Crystal record: BaSr2S3 (Immm)

BaSr2S3 was modelled from BaMg2S3 (Immm) by replacing Mg by Sr.

How was it computed?
VASP relaxed the cell in HSE06, with PBE PAW potentials (S, Sr_sv, Ba_sv_GW), a 520 eV cutoff, Gaussian smearing of 0.02 eV, 25% exact exchange screened at 0.2 1/Å, and energies, forces and stresses corrected to twice the k-points along each axis by r2SCAN's change. That geometry also served for G0W0@PBEsol (VASP).

Computing times, on virtual CPUs of a shared AMD EPYC server
Method | k-points | One run
HSE06 (VASP) | 4×4×4 | 11 min on 16 CPUs
r2SCAN (VASP) | 6×6×6 | 2.8 min on 2 CPUs
LAK (VASP) | 6×6×6 | 7.9 min on 1 CPU
MS1 (VASP) | 6×6×6 | 3.8 min on 4 CPUs
HSEsol (VASP) | 3×3×3 | 3.3 min on 4 CPUs
G0W0@PBEsol (VASP) | 4×4×4 | 19 min on 16 CPUs
evGW0@PBEsol (VASP) | 3×3×3 | 14 min on 16 CPUs
One run is the wall time to compute the 6-atom cell from scratch, at fixed geometry with those k-points, plus any analysis of its bands, orbitals and charges, which differs between methods. Semilocal runs correct the energies, forces and stresses of HSE06 (VASP) for a coarse k-mesh, and a single run's time leaves them out.

A machine-learned potential finds that this structure, once disturbed, distorts and gains at least 171 meV per atom. The G0W0@PBEsol gap is rough, as its basis and k-mesh aren't fully converged. The formation energy's elemental references include the S8 molecule. The HSE06 k-mesh is coarse, which can put its gap about 0.05 eV off.

Where are the atoms?
The crystal is orthorhombic (Immm). Its primitive cell in JSON:
{"lattice_angstrom": [[-4.2688, 0.0, 0.0], [0.0, 5.8255, 0.0], [2.1344, -2.9127, -7.4587]], "species": ["Sr", "Sr", "S", "S", "S", "Ba"], "fractional": [[0.6882, 0.6882, 0.3764], [0.3118, 0.3118, 0.6236], [0.5, 0.5, 0.0], [0.3237, 0.8237, 0.6474], [0.6763, 0.1763, 0.3526], [0.0, 0.0, 0.0]]}

What does the calculation predict?
Band gap (eV): HSE06 gives 2.67, G0W0@PBEsol gives 2.98
Formation energy (eV/atom): HSE06 gives −2.096
Volume per atom (Å³): HSE06 gives 30.91

In HSE06 the gap is indirect; the valence edge is mainly S p; the conduction edge is mainly Ba d and Sr d. The self-consistent evGW0@PBEsol in the program VASP gives a band gap of 3.28 eV. PBEsol in the program VASP disagrees on the band gap, giving 1.58 eV. Local-orbital LDA in the program SIESTA disagrees on the band gap, giving 1.66 eV.

What is known of its stability?
At 0 K, the machine-learned potential PET-OMat-S finds it unstable, with imaginary vibration at the zone centre (down to 91i cm⁻¹).